Relaxed structures: ZrPtGe

Films of ZrPtGe with (11-20) faces were cut to different thicknesses. Each has the bulk's composition, and bare surfaces. Indices refer to the conventional cell of the ordered crystal (P63mc). The in-plane lattice was held at the bulk's, and all atoms relaxed.

ZrPtGe (P63mc), relaxed in PBEsol:
{"group": "P6_3mc", "cell": {"a": 4.284, "c": 6.613}, "sites": [["Ge", "2b", "1/3", "2/3", 0.7704], ["Pt", "2b", "1/3", "2/3", 0.1744], ["Zr", "2a", 0, 0, 0.4989]]}

ZrPtGe (P63mc), relaxed in r2SCAN+SOC:
{"group": "P6_3mc", "cell": {"a": 4.293, "c": 6.746}, "sites": [["Ge", "2b", "1/3", "2/3", 0.7728], ["Pt", "2b", "1/3", "2/3", 0.17], ["Zr", "2a", 0, 0, 0.0009]]}

The (11-20) surface of ZrPtGe (P63mc), 4.3 Å film, relaxed in r2SCAN:
12
Lattice="6.7471 0 0 0 7.4446 0 0 0 15.1424" pbc="T T F"
Ge 1.814 1.448 6.188
Ge 5.187 5.997 6.188
Pt 5.187 1.43 6.502
Pt 1.814 6.014 6.502
Zr 0.127 3.722 7.098
Zr 3.5 3.722 7.098
Zr 0.127 0 8.044
Zr 3.5 0 8.044
Pt 1.814 2.292 8.64
Pt 5.187 5.153 8.64
Ge 5.187 2.275 8.954
Ge 1.814 5.17 8.954

The (11-20) surface of ZrPtGe (P63mc), 4.3 Å film, relaxed in PBEsol:
12
Lattice="6.6133 0 0 0 7.4209 0 0 0 15.1424" pbc="T T F"
Ge 1.778 1.418 6.191
Ge 5.084 6.003 6.191
Pt 5.084 1.434 6.505
Pt 1.778 5.987 6.505
Zr 0.124 3.71 7.062
Zr 3.431 3.71 7.062
Zr 0.124 0 8.081
Zr 3.431 0 8.081
Pt 1.778 2.277 8.638
Pt 5.084 5.144 8.638
Ge 5.084 2.293 8.951
Ge 1.778 5.128 8.951

The (11-20) surface of ZrPtGe (P63mc), 4.3 Å film, relaxed in r2SCAN+SOC:
12
Lattice="6.7465 0 0 0 7.4361 0 0 0 15.1424" pbc="T T F"
Ge 1.813 1.427 6.187
Ge 5.187 6.009 6.187
Pt 5.187 1.408 6.511
Pt 1.813 6.028 6.511
Zr 0.127 3.718 7.079
Zr 3.5 3.718 7.079
Zr 0.127 0 8.063
Zr 3.5 0 8.063
Pt 1.813 2.31 8.632
Pt 5.187 5.126 8.632
Ge 5.187 2.291 8.956
Ge 1.813 5.145 8.956

The (11-20) surface of ZrPtGe (P63mc), 6.4 Å film, relaxed in r2SCAN:
18
Lattice="6.7471 0 0 0 7.4446 0 0 0 17.2847" pbc="T T F"
Ge 1.53 1.352 6.212
Ge 4.904 6.093 6.212
Pt 5.579 1.034 6.677
Zr 6.678 3.642 6.698
Zr 3.304 3.803 6.698
Pt 2.206 6.411 6.677
Zr 0.279 0.141 8.642
Pt 2.141 2.337 8.642
Ge 4.882 2.516 8.642
Ge 1.509 4.929 8.642
Pt 5.515 5.107 8.642
Zr 3.653 7.303 8.642
Pt 5.579 1.034 10.608
Zr 6.678 3.642 10.587
Zr 3.304 3.803 10.587
Pt 2.206 6.411 10.608
Ge 1.53 1.352 11.073
Ge 4.904 6.093 11.073

The (11-20) surface of ZrPtGe (P63mc), 6.4 Å film, relaxed in PBEsol:
18
Lattice="6.6133 0 0 0 7.4209 0 0 0 17.2847" pbc="T T F"
Ge 1.529 1.318 6.237
Ge 4.836 6.103 6.237
Pt 5.439 1.104 6.633
Pt 2.133 6.317 6.633
Zr 6.595 3.657 6.695
Zr 3.288 3.764 6.695
Zr 0.165 0.105 8.642
Pt 2.085 2.337 8.642
Ge 4.809 2.491 8.642
Ge 1.502 4.929 8.642
Pt 5.392 5.084 8.642
Zr 3.472 7.316 8.642
Zr 6.595 3.657 10.59
Zr 3.288 3.764 10.59
Pt 5.439 1.104 10.652
Pt 2.133 6.317 10.652
Ge 1.529 1.318 11.047
Ge 4.836 6.103 11.047

The (11-20) surface of ZrPtGe (P63mc), 6.4 Å film, relaxed in r2SCAN+SOC:
18
Lattice="6.7465 0 0 0 7.4361 0 0 0 17.2847" pbc="T T F"
Ge 1.53 1.326 6.236
Ge 4.903 6.11 6.236
Pt 5.587 1.078 6.677
Zr 6.684 3.651 6.674
Zr 3.311 3.786 6.674
Pt 2.213 6.358 6.677
Zr 0.251 0.102 8.642
Pt 2.138 2.369 8.642
Ge 4.885 2.512 8.642
Ge 1.511 4.924 8.642
Pt 5.511 5.068 8.642
Zr 3.624 7.334 8.642
Pt 5.587 1.078 10.608
Zr 6.684 3.651 10.611
Zr 3.311 3.786 10.611
Pt 2.213 6.358 10.608
Ge 1.53 1.326 11.048
Ge 4.903 6.11 11.048

The (11-20) surface of ZrPtGe (P63mc), 8.6 Å film, relaxed in r2SCAN:
24
Lattice="6.7471 0 0 0 7.4446 0 0 0 19.4271" pbc="T T F"
Ge 2.117 1.401 6.27
Ge 5.49 6.043 6.27
Pt 5.016 1.345 6.602
Pt 1.642 6.1 6.602
Zr 0.123 3.442 6.796
Zr 3.497 4.002 6.796
Zr 0.084 0.149 8.308
Zr 3.457 7.296 8.308
Pt 2.136 2.461 8.678
Pt 5.509 4.984 8.678
Ge 4.78 2.553 8.806
Ge 1.406 4.892 8.806
Ge 1.406 1.169 10.621
Ge 4.78 6.275 10.621
Pt 5.509 1.261 10.75
Pt 2.136 6.183 10.75
Zr 3.457 3.574 11.119
Zr 0.084 3.871 11.119
Zr 3.497 0.28 12.631
Zr 0.123 7.165 12.631
Pt 1.642 2.377 12.825
Pt 5.016 5.067 12.825
Ge 5.49 2.321 13.157
Ge 2.117 5.124 13.157

The (11-20) surface of ZrPtGe (P63mc), 8.6 Å film, relaxed in PBEsol:
24
Lattice="6.6133 0 0 0 7.4209 0 0 0 19.4271" pbc="T T F"
Ge 2.089 1.366 6.277
Ge 5.396 6.055 6.277
Pt 4.872 1.3 6.578
Pt 1.565 6.12 6.578
Zr 0.092 3.416 6.787
Zr 3.399 4.005 6.787
Zr 0.076 0.152 8.389
Zr 3.383 7.269 8.389
Pt 2.102 2.451 8.666
Pt 5.409 4.97 8.666
Ge 4.742 2.531 8.774
Ge 1.435 4.889 8.774
Ge 1.435 1.179 10.653
Ge 4.742 6.242 10.653
Pt 5.409 1.26 10.761
Pt 2.102 6.161 10.761
Zr 3.383 3.558 11.038
Zr 0.076 3.863 11.038
Zr 3.399 0.295 12.64
Zr 0.092 7.126 12.64
Pt 1.565 2.41 12.849
Pt 4.872 5.011 12.849
Ge 5.396 2.344 13.15
Ge 2.089 5.076 13.15

The (11-20) surface of ZrPtGe (P63mc), 8.6 Å film, relaxed in r2SCAN+SOC:
24
Lattice="6.7465 0 0 0 7.4361 0 0 0 19.4271" pbc="T T F"
Ge 2.132 1.39 6.265
Ge 5.506 6.046 6.265
Pt 5.011 1.338 6.609
Pt 1.638 6.098 6.609
Zr 0.124 3.435 6.793
Zr 3.497 4.001 6.793
Zr 0.077 0.158 8.316
Zr 3.45 7.278 8.316
Pt 2.131 2.453 8.671
Pt 5.504 4.983 8.671
Ge 4.779 2.549 8.805
Ge 1.405 4.887 8.805
Ge 1.405 1.169 10.622
Ge 4.779 6.268 10.622
Pt 5.504 1.265 10.756
Pt 2.131 6.171 10.756
Zr 3.45 3.56 11.111
Zr 0.077 3.877 11.111
Zr 3.497 0.283 12.634
Zr 0.124 7.153 12.634
Pt 1.638 2.38 12.818
Pt 5.011 5.056 12.818
Ge 5.506 2.328 13.162
Ge 2.132 5.108 13.162
